Relaxed structures: Ta2O5

Biaxial strain was applied to Ta2O5 in the (100) plane. Positive strain is tensile. The atoms and the rest of the lattice relaxed, so that the only stress is the imposed one.

Ta2O5 (Cmmm), relaxed in r2SCAN+rVV10 (VASP):
{"group": "Cmmm", "cell": {"a": 3.838, "b": 13.04, "c": 3.861}, "sites": [["O", "2a", 0, 0, 0], ["O", "4i", 0, 0.3148, 0], ["O", "4j", 0, 0.1497, 0.5], ["Ta", "4i", 0, 0.1458, 0]]}

Ta2O5 (Cmmm), -0.5% biaxial strain in the (100) plane, relaxed in r2SCAN (VASP):
{"group": "Cmmm", "cell": {"a": 3.858, "b": 12.992, "c": 3.845}, "sites": [["O", "2a", 0, 0, 0], ["O", "4i", 0, 0.3154, 0], ["O", "4j", 0, 0.1505, 0.5], ["Ta", "4i", 0, 0.1462, 0]]}

Ta2O5 (Cmmm), -0.5% biaxial strain in the (100) plane, relaxed in PBE (Quantum ESPRESSO):
{"group": "Cmmm", "cell": {"a": 3.873, "b": 13.052, "c": 3.859}, "sites": [["O", "2a", 0, 0, 0], ["O", "4i", 0, 0.3156, 0], ["O", "4j", 0, 0.1495, 0.5], ["Ta", "4i", 0, 0.146, 0]]}

Ta2O5 (Cmmm), -0.5% biaxial strain in the (100) plane, relaxed in r2SCAN+rVV10 (VASP):
{"group": "Cmmm", "cell": {"a": 3.852, "b": 12.975, "c": 3.842}, "sites": [["O", "2a", 0, 0, 0], ["O", "4i", 0, 0.3155, 0], ["O", "4j", 0, 0.151, 0.5], ["Ta", "4i", 0, 0.1463, 0]]}

Ta2O5 (Cmmm), +0.5% biaxial strain in the (100) plane, relaxed in r2SCAN (VASP):
{"group": "Cmmm", "cell": {"a": 3.831, "b": 13.122, "c": 3.884}, "sites": [["O", "2a", 0, 0, 0], ["O", "4i", 0, 0.3143, 0], ["O", "4j", 0, 0.1483, 0.5], ["Ta", "4i", 0, 0.1453, 0]]}

Ta2O5 (Cmmm), +0.5% biaxial strain in the (100) plane, relaxed in PBE (Quantum ESPRESSO):
{"group": "Cmmm", "cell": {"a": 3.847, "b": 13.183, "c": 3.898}, "sites": [["O", "2b", 0, 0.5, 0], ["O", "4i", 0, 0.1854, 0], ["O", "4j", 0, 0.3525, 0.5], ["Ta", "4i", 0, 0.355, 0]]}

Ta2O5 (Cmmm), +0.5% biaxial strain in the (100) plane, relaxed in r2SCAN+rVV10 (VASP):
{"group": "Cmmm", "cell": {"a": 3.825, "b": 13.105, "c": 3.88}, "sites": [["O", "2a", 0, 0, 0], ["O", "4i", 0, 0.3142, 0], ["O", "4j", 0, 0.1486, 0.5], ["Ta", "4i", 0, 0.1453, 0]]}

Ta2O5 (Cmmm), +1% biaxial strain in the (100) plane, relaxed in r2SCAN (VASP):
{"group": "Cmmm", "cell": {"a": 3.818, "b": 13.187, "c": 3.903}, "sites": [["O", "2a", 0, 0, 0], ["O", "4i", 0, 0.3139, 0], ["O", "4j", 0, 0.1474, 0.5], ["Ta", "4i", 0, 0.1448, 0]]}

Ta2O5 (Cmmm), +1% biaxial strain in the (100) plane, relaxed in PBE (Quantum ESPRESSO):
{"group": "Cmmm", "cell": {"a": 3.834, "b": 13.249, "c": 3.917}, "sites": [["O", "2a", 0, 0, 0], ["O", "4i", 0, 0.3142, 0], ["O", "4j", 0, 0.1466, 0.5], ["Ta", "4i", 0, 0.1445, 0]]}

Ta2O5 (Cmmm), +1% biaxial strain in the (100) plane, relaxed in r2SCAN+rVV10 (VASP):
{"group": "Cmmm", "cell": {"a": 3.812, "b": 13.17, "c": 3.899}, "sites": [["O", "2a", 0, 0, 0], ["O", "4i", 0, 0.3138, 0], ["O", "4j", 0, 0.1476, 0.5], ["Ta", "4i", 0, 0.1448, 0]]}

Ta2O5 (Cmmm), +1% biaxial strain in the (100) plane, other dimensions held, relaxed in r2SCAN (VASP):
{"group": "Cmmm", "cell": {"a": 3.845, "b": 13.187, "c": 3.903}, "sites": [["O", "2a", 0, 0, 0], ["O", "4i", 0, 0.3142, 0], ["O", "4j", 0, 0.148, 0.5], ["Ta", "4i", 0, 0.1451, 0]]}

Ta2O5 (Cmmm), +1% biaxial strain in the (100) plane, other dimensions held, relaxed in PBE (Quantum ESPRESSO):
{"group": "Cmmm", "cell": {"a": 3.86, "b": 13.249, "c": 3.917}, "sites": [["O", "2a", 0, 0, 0], ["O", "4i", 0, 0.3145, 0], ["O", "4j", 0, 0.1471, 0.5], ["Ta", "4i", 0, 0.1448, 0]]}

Ta2O5 (Cmmm), +1% biaxial strain in the (100) plane, other dimensions held, relaxed in r2SCAN+rVV10 (VASP):
{"group": "Cmmm", "cell": {"a": 3.838, "b": 13.17, "c": 3.899}, "sites": [["O", "2a", 0, 0, 0], ["O", "4i", 0, 0.3141, 0], ["O", "4j", 0, 0.1481, 0.5], ["Ta", "4i", 0, 0.1452, 0]]}
